Trigonal Be3HgS2Te2 from first principles

This crystal was derived from Be3ZnS2Te2 (R3m; itself made from Be3ZnS4 by substitution) by replacing Zn by Hg.

How was it computed?
The geometry is from PBE (420 eV cutoff) under symmetry constraints. Single-point runs followed with the hybrid B3LYP. Values from the machine-learned potential MACE-MPA-0 follow a separate relaxation.

Computing times, on virtual CPUs of a shared Intel Xeon (Granite Rapids) server
Method | k-points | One run
PBE | 7×7×7 | 83 s on 1 CPU
r2SCAN | 7×7×7 | 41 s on 1 CPU
B3LYP | 4×4×4 | 94 s on 4 CPUs
MACE-MPA-0 | n/a | under 1 s on 1 CPU
One run is the wall time to compute the 8-atom cell from scratch, at fixed geometry with those k-points, plus any analysis of its bands, orbitals and charges, which differs between methods.

Spin-orbit coupling is left out of the properties listed below, though the crystal holds Hg and Te. The formation energy's elemental references include the S8 molecule.

Where are the atoms?
The crystal is trigonal (R3m). Its primitive cell in POSCAR format:
Be3HgS2Te2
1.0
1.9618 3.398 0
-1.9618 3.398 0
0 -2.2653 12.9209
Be S Hg Te
3 2 1 2
Direct
0.2515 0.2515 0.7545
0.4998 0.4998 0.4993
0.7479 0.7479 0.2437
0.9325 0.9325 0.7976
0.6946 0.6946 0.0838
0.9982 0.9982 0.9946
0.1885 0.1885 0.5654
0.437 0.437 0.3111

Hg has 4 S at 2.54 to 2.55 Å.

What is known of its stability?
At 0 K, PBE finds no imaginary vibration at the zone centre.

What does the calculation predict?
Band gap (eV): PBE gives 0.84, B3LYP gives 1.99
Formation energy (eV/atom): PBE gives −0.388, MACE-MPA-0 gives −0.385
Volume per atom (Å³): PBE gives 21.53, MACE-MPA-0 gives 21.72
Bulk modulus (GPa): PBE gives 59, MACE-MPA-0 gives 55
Harmonic-mean electron mass (m_e): PBE gives 0.208
Harmonic-mean hole mass (m_e): PBE gives 0.32

In PBE the gap is direct; the valence edge is mainly Te p.